Tetragonal VMo7 from first principles

The starting structure is a calculated one from the Open Quantum Materials Database.

Method
Structure relaxed by r2SCAN in a DFT program. Relaxed separately: the hybrid HSE06 and PBEsol.

Computing times, on virtual CPUs of a shared AMD EPYC server
Method | k-points | One run
r2SCAN | 8×8×6 | 48 s on 1 CPU
PBEsol | 8×8×6 | 30 s on 1 CPU
r2SCAN+SOC | 8×8×6 | 68 s on 2 CPUs
HISS+SOC | 7×7×5 | 5.1 min on 16 CPUs
HSE06 | 7×7×5 | 71 s on 4 CPUs
One run is the wall time to compute the 8-atom cell from scratch, at fixed geometry with those k-points, plus any analysis of its bands, orbitals and charges, which differs between methods.

The resistivity is only the part that phonons cause in a perfect, ordered crystal, by the Boltzmann equation with harmonic phonons and no thermal expansion. In tests, half of 74 compounds measured 1.1 to 2 times r2SCAN's value, or 1.2 to 2.1 times PBEsol's, in part from their defects. A quarter measured more, carbides often several times as much, and a few about a third less than was computed. The mean over directions is the inverse of the mean conductivity, and is near a polycrystal's value. HSE06 tends to make a metal's bands too wide and its moments too large, so a GGA is often nearer to measurement.

Properties
Formation energy (eV/atom): r2SCAN gives −0.062, HSE06 gives −0.064, PBEsol gives −0.059
Volume per atom (Å³): r2SCAN gives 15.33, HSE06 gives 15.10, PBEsol gives 15.03
Resistivity from phonons at 300 K (mean over directions), in μΩ cm: r2SCAN gives 6.45, PBEsol gives 6.16
Bulk modulus (GPa): HSE06 gives 281, PBEsol gives 271

It has no band gap in r2SCAN, and the states at the Fermi level are mainly Mo d. It has none in HISS+SOC or HSE06 either.

Stability
At 0 K, r2SCAN finds no imaginary vibration in a supercell of 144 atoms, though the machine-learned potential SevenNet-0 finds it unstable, with imaginary vibration at the zone centre (down to 59i cm⁻¹).

Structure
The crystal is tetragonal (P4/mmm). Its primitive cell in POSCAR format:
VMo7
1.0
4.4233 0 0
0 4.4233 0
0 0 6.2689
V Mo
1 7
Direct
0 0 0
0 0 0.5
0.5 0.5 0
0.5 0.5 0.5
0 0.5 0.2477
0 0.5 0.7523
0.5 0 0.2477
0.5 0 0.7523